Crystal record: Sc2CrN3 (C2/m)

This crystal was built from Sc2TiN3 (I4/mmm) by replacing Ti by Cr.

Method
Our DFT code relaxed the cell in PBEsol, with our DFT code's soft PAW datasets, plane waves to 420 eV, Gaussian smearing of 0.02 eV. A copy was also relaxed with the machine-learned potential PET-OMat-S and r2SCAN (our DFT code).

Computing times, on virtual CPUs of a shared Intel Xeon server
Method | k-points | One run
PBEsol (our DFT code) | 8×4×8 | 4 min on 1 CPU
r2SCAN (our DFT code) | 8×4×8 | 3 min on 1 CPU
PBE0 (our DFT code) | 5×3×5 | 2.5 min on 2 CPUs
HSE06 (our DFT code) | 5×3×5 | 2.3 min on 2 CPUs
HSE06 (VASP) | 4×2×4 | not given
PET-OMat-S | n/a | under 1 s on 1 CPU
PBEsol+DMFT (w2dynamics) | 12×12×12 | not given
One run is the wall time to compute the 12-atom cell from scratch, at fixed geometry with those k-points, plus any analysis of its bands, orbitals and charges, which differs between methods. Semilocal runs correct the energies, forces and stresses of PBE0 (our DFT code) and HSE06 (our DFT code) for a coarse k-mesh, and a single run's time leaves them out. DMFT's k-points and times are for primitive cells, which can have fewer atoms, and one run covers its bands and all the iterations of its loop.

To within 0.02 Å, the relaxed crystal has the higher symmetry Immm. The relaxed crystal lies within 0.1 Å of the higher symmetry I4/mmm. In a test of crystals so near a higher symmetry, about one in twenty had stopped over 1 meV per atom short of its minimum. Bulk Sc2CrN3 was computed with one antiparallel order, which can lower its symmetry. At its relaxed geometry under PBEsol, the parallel order ends about 145 meV per magnetic atom higher, and no other order was tried.

Structure
{"space_group": "C2/m (No. 12)", "abc_angstrom": [13.349, 3.095, 6.112], "angles": [90, 103.28, 90], "sites": [["N", "4i", 0.5, 0, 0.2501], ["N", "4i", 0.1611, 0, 0.5802], ["N", "4i", 0.1611, 0, 0.0802], ["Sc", "4i", 0.6627, 0, 0.3311], ["Sc", "4i", 0.3373, 0, 0.1689], ["Cr", "2a", 0, 0, 0], ["Cr", "2c", 0, 0, 0.5]]}

Properties
Property | PBEsol | PET-OMat-S | r2SCAN
Band gap (eV) | 0.00 | n/a | 0.55
Formation energy (eV/atom) | −1.527 | −1.439 | −1.713
Volume per atom (Å³) | 10.24 | 10.72 | 10.56
Bulk modulus (GPa) | 220 | 200 | 222
Harmonic-mean hole mass (m_e) | n/a | n/a | 0.66

It has no band gap in PBEsol. Dynamical mean-field theory (PBEsol+DMFT in w2dynamics; U = 5.7 eV and J = 0.7 eV on Cr d; a static U of 6 eV on N p) describes the paramagnet at 600 K. Such results depend on U and J, and a gap is typically 0.6 eV off. The paramagnet is an insulator, whose states are 59% Cr d just below the gap and 70% just above. It has a gap of about 0.4 eV and unscreened d moments of up to 2.8 μB.

Stability
At 0 K, PBEsol finds a vibration that is very soft or unstable, though r2SCAN finds no imaginary vibration at the zone centre.